Relaxed structures: In6NP3As2

In In6NP3As2, one In atom in 12 (site 2 of 6) was replaced by Ge, Sn or Pb. All runs used one cell of 24 atoms, in which the atoms and the lattice relaxed.

In6NP3As2 (Pm), relaxed in r2SCAN+rVV10:
{"group": "Pm", "cell": {"a": 7.111, "b": 4.098, "c": 10.019, "beta": 90.44}, "sites": [["As", "1a", 0.6781, 0, 0.0909], ["As", "1b", 0.5024, 0.5, 0.7455], ["In", "1a", 0.0025, 0, 0.9665], ["In", "1a", 0.2935, 0, 0.6712], ["In", "1a", 0.6688, 0, 0.3533], ["In", "1b", 0.1615, 0.5, 0.32], ["In", "1b", 0.4946, 0.5, 0.0035], ["In", "1b", 0.8719, 0.5, 0.686], ["N", "1a", 0.0019, 0, 0.7481], ["P", "1a", 0.3234, 0, 0.4151], ["P", "1b", 0.156, 0.5, 0.067], ["P", "1b", 0.8453, 0.5, 0.433]]}

Ge substituting for In (site 2 of 6) in In6NP3As2 (Pm), 1 in 12, relaxed in r2SCAN:
24
Lattice="0 -8.2127 0 -7.118 -4.1063 0.0088 0.0126 4.1063 -10.0095" pbc="T T T"
Ge -3.589 -6.16 -9.976
P -5.873 -6.16 -9.333
P -6.017 -2.053 -9.312
As -2.36 -4.175 -9.174
As -2.36 0.068 -9.174
In -5.976 -2.053 -6.782
In -5.93 -6.16 -6.741
In -2.367 -4.126 -6.498
In -2.367 0.02 -6.498
P -4.807 -8.238 -5.815
P -4.807 -4.081 -5.815
P -1.118 -6.16 -5.678
P -1.134 -2.053 -5.714
In -5.015 -8.217 -3.242
In -5.015 -4.102 -3.242
In -0.857 -6.16 -3.121
In -0.853 -2.053 -3.12
As -3.519 -6.16 -2.603
N -7.093 -8.218 -2.516
N -7.093 -4.101 -2.516
As -3.523 -2.053 -2.4
In -7.093 -8.211 -0.343
In -7.093 -4.108 -0.343
In -3.642 -6.16 -0.033

Ge substituting for In (site 2 of 6) in In6NP3As2 (Pm), 1 in 12, relaxed in PBEsol:
24
Lattice="0 -8.1772 0 -7.0889 -4.0886 0.0065 0.0093 4.0886 -9.9643" pbc="T T T"
Ge -3.576 -6.133 -9.929
P -5.858 -6.133 -9.29
P -6.002 -2.044 -9.276
As -2.352 -4.149 -9.127
As -2.352 0.061 -9.127
In -5.954 -2.044 -6.759
In -5.906 -6.133 -6.713
In -2.36 -4.107 -6.464
In -2.36 0.018 -6.464
P -4.791 -8.205 -5.789
P -4.791 -4.061 -5.789
P -1.114 -6.133 -5.651
P -1.128 -2.044 -5.684
In -4.996 -8.185 -3.228
In -4.996 -4.081 -3.228
In -0.847 -6.133 -3.108
In -0.846 -2.044 -3.106
As -3.5 -6.133 -2.607
N -7.069 -8.182 -2.509
N -7.069 -4.083 -2.509
As -3.503 -2.044 -2.399
In -7.065 -8.179 -0.342
In -7.065 -4.087 -0.342
In -3.633 -6.133 -0.042

Ge substituting for In (site 2 of 6) in In6NP3As2 (Pm), 1 in 12, relaxed in r2SCAN+rVV10:
24
Lattice="0 -8.1802 0 -7.0904 -4.0901 0.0099 0.014 4.0901 -9.9691" pbc="T T T"
Ge -3.571 -6.135 -9.933
P -5.849 -6.135 -9.296
P -5.995 -2.045 -9.28
As -2.349 -4.156 -9.132
As -2.349 0.066 -9.132
In -5.953 -2.045 -6.761
In -5.907 -6.135 -6.715
In -2.358 -4.11 -6.466
In -2.358 0.02 -6.466
P -4.789 -8.207 -5.79
P -4.789 -4.063 -5.79
P -1.111 -6.135 -5.652
P -1.128 -2.045 -5.686
In -4.995 -8.186 -3.227
In -4.995 -4.084 -3.227
In -0.849 -6.135 -3.105
In -0.845 -2.045 -3.105
As -3.5 -6.135 -2.6
N -7.068 -8.185 -2.508
N -7.068 -4.085 -2.508
As -3.503 -2.045 -2.391
In -7.07 -8.182 -0.341
In -7.07 -4.089 -0.341
In -3.628 -6.135 -0.036

Sn substituting for In (site 2 of 6) in In6NP3As2 (Pm), 1 in 12, relaxed in r2SCAN:
24
Lattice="0 -8.2644 0 -7.1481 -4.1322 0.0062 0.0088 4.1322 -10.0751" pbc="T T T"
P -6.01 -6.198 -9.363
P -6.044 -2.066 -9.366
As -2.318 -4.115 -9.176
As -2.318 -0.017 -9.176
In -5.986 -6.198 -6.78
In -6.012 -2.066 -6.822
In -2.382 -4.148 -6.494
In -2.382 0.016 -6.494
P -4.845 -8.279 -5.872
P -4.845 -4.117 -5.872
P -1.13 -6.198 -5.702
P -1.147 -2.066 -5.728
In -5.049 -8.248 -3.29
In -5.049 -4.148 -3.29
In -0.84 -6.198 -3.128
In -0.817 -2.066 -3.141
As -3.531 -6.198 -2.621
As -3.531 -2.066 -2.588
N -7.12 -8.271 -2.532
N -7.12 -4.126 -2.532
In -7.117 -8.246 -0.362
In -7.117 -4.15 -0.362
Sn -3.601 -10.33 -0.004
In -3.664 -6.198 -0.045

Sn substituting for In (site 2 of 6) in In6NP3As2 (Pm), 1 in 12, relaxed in PBEsol:
24
Lattice="0 -8.223 0 -7.1191 -4.1115 0.0058 0.0082 4.1115 -10.0307" pbc="T T T"
P -5.99 -6.167 -9.323
P -6.023 -2.056 -9.328
As -2.304 -4.086 -9.126
As -2.304 -0.026 -9.126
In -5.962 -6.167 -6.755
In -5.989 -2.056 -6.797
In -2.376 -4.127 -6.459
In -2.376 0.015 -6.459
P -4.829 -8.239 -5.844
P -4.829 -4.095 -5.844
P -1.124 -6.167 -5.674
P -1.139 -2.056 -5.699
In -5.031 -8.208 -3.275
In -5.031 -4.127 -3.275
In -0.834 -6.167 -3.116
In -0.813 -2.056 -3.129
As -3.509 -6.167 -2.619
As -3.511 -2.056 -2.59
N -7.097 -8.229 -2.524
N -7.097 -4.106 -2.524
In -7.089 -8.207 -0.359
In -7.089 -4.128 -0.359
Sn -3.583 -10.279 -0.005
In -3.652 -6.167 -0.049

Sn substituting for In (site 2 of 6) in In6NP3As2 (Pm), 1 in 12, relaxed in r2SCAN+rVV10:
24
Lattice="0 -8.2322 0 -7.119 -4.1161 0.0081 0.0115 4.1161 -10.0343" pbc="T T T"
P -5.984 -6.174 -9.326
P -6.018 -2.058 -9.331
As -2.304 -4.097 -9.131
As -2.304 -0.019 -9.131
In -5.962 -6.174 -6.755
In -5.987 -2.058 -6.799
In -2.372 -4.132 -6.461
In -2.372 0.016 -6.461
P -4.826 -8.248 -5.847
P -4.826 -4.1 -5.847
P -1.122 -6.174 -5.675
P -1.14 -2.058 -5.7
In -5.028 -8.217 -3.276
In -5.028 -4.131 -3.276
In -0.832 -6.174 -3.112
In -0.809 -2.058 -3.125
As -3.51 -6.174 -2.615
As -3.51 -2.058 -2.582
N -7.094 -8.239 -2.523
N -7.094 -4.11 -2.523
In -7.092 -8.216 -0.359
In -7.092 -4.133 -0.359
Sn -3.584 -10.29 -0.003
In -3.647 -6.174 -0.046

Pb substituting for In (site 2 of 6) in In6NP3As2 (Pm), 1 in 12, relaxed in r2SCAN:
24
Lattice="0 -8.2824 0 -7.1741 -4.1412 0.0098 0.0139 4.1412 -10.0943" pbc="T T T"
Pb -3.584 -6.212 -10.037
P -6.107 -6.212 -9.368
P -6.065 -2.071 -9.391
As -2.264 -4.039 -9.166
As -2.264 -0.102 -9.166
In -6.023 -6.212 -6.799
In -6.024 -2.071 -6.838
In -2.378 -4.141 -6.498
In -2.378 0 -6.498
P -4.856 -8.291 -5.899
P -4.856 -4.133 -5.899
P -1.127 -6.212 -5.726
P -1.135 -2.071 -5.702
In -5.067 -8.269 -3.314
In -5.067 -4.154 -3.314
In -0.867 -6.212 -3.15
In -0.849 -2.071 -3.139
As -3.557 -6.212 -2.619
As -3.557 -2.071 -2.63
N -7.143 -8.287 -2.539
N -7.143 -4.137 -2.539
In -7.137 -8.27 -0.364
In -7.137 -4.154 -0.364
In -3.684 -6.212 -0.038

Pb substituting for In (site 2 of 6) in In6NP3As2 (Pm), 1 in 12, relaxed in PBEsol:
24
Lattice="0 -8.2438 0 -7.1412 -4.1219 0.0076 0.0108 4.1219 -10.0483" pbc="T T T"
Pb -3.561 -6.183 -9.99
P -6.08 -6.183 -9.327
P -6.052 -2.061 -9.35
As -2.254 -4.007 -9.119
As -2.254 -0.115 -9.119
In -5.999 -6.183 -6.773
In -6 -2.061 -6.81
In -2.372 -4.121 -6.463
In -2.372 -0.001 -6.463
P -4.84 -8.253 -5.872
P -4.84 -4.112 -5.872
P -1.124 -6.183 -5.697
P -1.131 -2.061 -5.671
In -5.045 -8.232 -3.299
In -5.045 -4.133 -3.299
In -0.857 -6.183 -3.136
In -0.839 -2.061 -3.124
As -3.536 -6.183 -2.62
As -3.534 -2.061 -2.627
N -7.114 -8.249 -2.533
N -7.114 -4.117 -2.533
In -7.103 -8.235 -0.364
In -7.103 -4.131 -0.364
In -3.68 -6.183 -0.047

Pb substituting for In (site 2 of 6) in In6NP3As2 (Pm), 1 in 12, relaxed in r2SCAN+rVV10:
24
Lattice="0 -8.2487 0 -7.1443 -4.1243 0.0116 0.0165 4.1243 -10.0531" pbc="T T T"
Pb -3.562 -6.187 -9.991
P -6.041 -2.062 -9.356
P -6.079 -6.187 -9.331
As -2.25 -4.019 -9.122
As -2.25 -0.106 -9.122
In -5.999 -6.187 -6.774
In -5.999 -2.062 -6.814
In -2.367 -4.124 -6.464
In -2.367 -0.001 -6.464
P -4.837 -8.258 -5.875
P -4.837 -4.115 -5.875
P -1.119 -6.187 -5.699
P -1.128 -2.062 -5.672
In -5.045 -8.237 -3.299
In -5.045 -4.136 -3.299
In -0.858 -6.187 -3.134
In -0.841 -2.062 -3.121
As -3.537 -6.187 -2.615
As -3.536 -2.062 -2.619
N -7.115 -8.254 -2.531
N -7.115 -4.119 -2.531
In -7.111 -8.238 -0.363
In -7.111 -4.135 -0.363
In -3.67 -6.187 -0.042
